Relaxed structures: RhSi

In RhSi, one Si atom in 16 was replaced by Ga, As or Sb. All runs used one cell of 32 atoms, in which the atoms and the lattice relaxed.

As substituting for Si in RhSi (P213), 1 in 16, relaxed in PBE (Quantum ESPRESSO):
{"group": "R3", "cell": {"a": 13.372, "c": 8.217}, "sites": [["As", "3a", 0, 0, 0.4088], ["Rh", "3a", 0, 0, 0.092], ["Rh", "9b", 0.0021, 0.5017, 0.0963], ["Rh", "9b", 0.0191, 0.6337, 0.6331], ["Rh", "9b", 0.0193, 0.1358, 0.6386], ["Rh", "9b", 0.0309, 0.2176, 0.9682], ["Rh", "9b", 0.1839, 0.4654, 0.9669], ["Si", "9b", 0.053, 0.3554, 0.1976], ["Si", "9b", 0.0535, 0.8544, 0.1932], ["Si", "9b", 0.1368, 0.1145, 0.8648], ["Si", "9b", 0.1429, 0.6991, 0.1998], ["Si", "9b", 0.1666, 0.3334, 0.7413]]}
